Computed properties of PbHfNP (R3m)

The starting structure is that of ScN (Fm-3m), with half of the N replaced by P and Sc replaced by equal parts of Pb and Hf in one ordered arrangement.

Structure relaxed by PBE+D3(BJ) in the program VASP.

Computing times, on virtual CPUs of a shared server
Method | k-points | One run
PBE+D3(BJ) (VASP) | 12×12×12 | 2.6 min on 2 CPUs
One run is the wall time to compute the 4-atom cell from scratch, at fixed geometry with those k-points, plus any analysis of its bands, orbitals and charges, which differs between methods.

The density of states is a broadened average over interpolated bands, and can be 20% or more from the value at the Fermi level itself. The formation energy's elemental references include orthorhombic P. The Fermi velocity is from interpolated bands, which at times puts it 10 to 20% too low.

The crystal is trigonal (R3m). Its primitive cell in fractional coordinates:
a, b, c = 3.505, 3.505, 7.217 Å; α, β, γ = 104.05°, 104.05°, 60°
N 0.283 0.283 0.849
P 0.7379 0.7379 0.2136
Hf 0.9844 0.9844 0.953
Pb 0.4948 0.4948 0.4844

Method | Formation energy (eV/atom) | Volume per atom (Å³) | Density of states at E_F (states/eV per atom) | Mean Fermi velocity (10⁵ m/s)
PBE+D3(BJ) | −0.624 | 18.43 | 0.30 | 4.3

It has no band gap in PBE+D3(BJ), and the states at the Fermi level are mainly P p, Hf d and Pb p.